FePd8 (I4/mmm)

The starting structure is a calculated one from the Open Quantum Materials Database.

The geometry is from r2SCAN (VASP, 450 eV cutoff) under symmetry constraints. Values from PBEsol (VASP) follow a separate relaxation.

Computing times, on virtual CPUs of a shared Intel Xeon server
Method | k-points | One run
r2SCAN (VASP) | 10×10×10 | not given
r2SCAN (GPAW) | 10×10×10 | 30 min on 8 CPUs
PBEsol (VASP) | 10×10×10 | not given
MS1 (VASP) | 10×10×10 | not given
One run is the wall time to compute the 9-atom cell from scratch, at fixed geometry with those k-points, plus any analysis of its bands, orbitals and charges, which differs between methods.

The density of states is a broadened average over interpolated bands, and can be 20% or more from the value at the Fermi level itself. The spins were started parallel.

Tetragonal, I4/mmm (No. 139), with a = 8.262 Å, c = 3.884 Å
Fe 2a (0, 0, 0)
Pd 8h (0.337, 0.337, 0), 8i (0, 0.329, 0)

Property | r2SCAN | PBEsol
Formation energy (eV/atom) | −0.110 | −0.065
Spin moment per atom (μB) | 0.69 | 0.62
Volume per atom (Å³) | 14.73 | 14.28
Density of states within 0.4 eV of E_F (states/eV per atom) | 0.86 | 1.07

It has no band gap in r2SCAN, and the states at the Fermi level are mainly Pd d.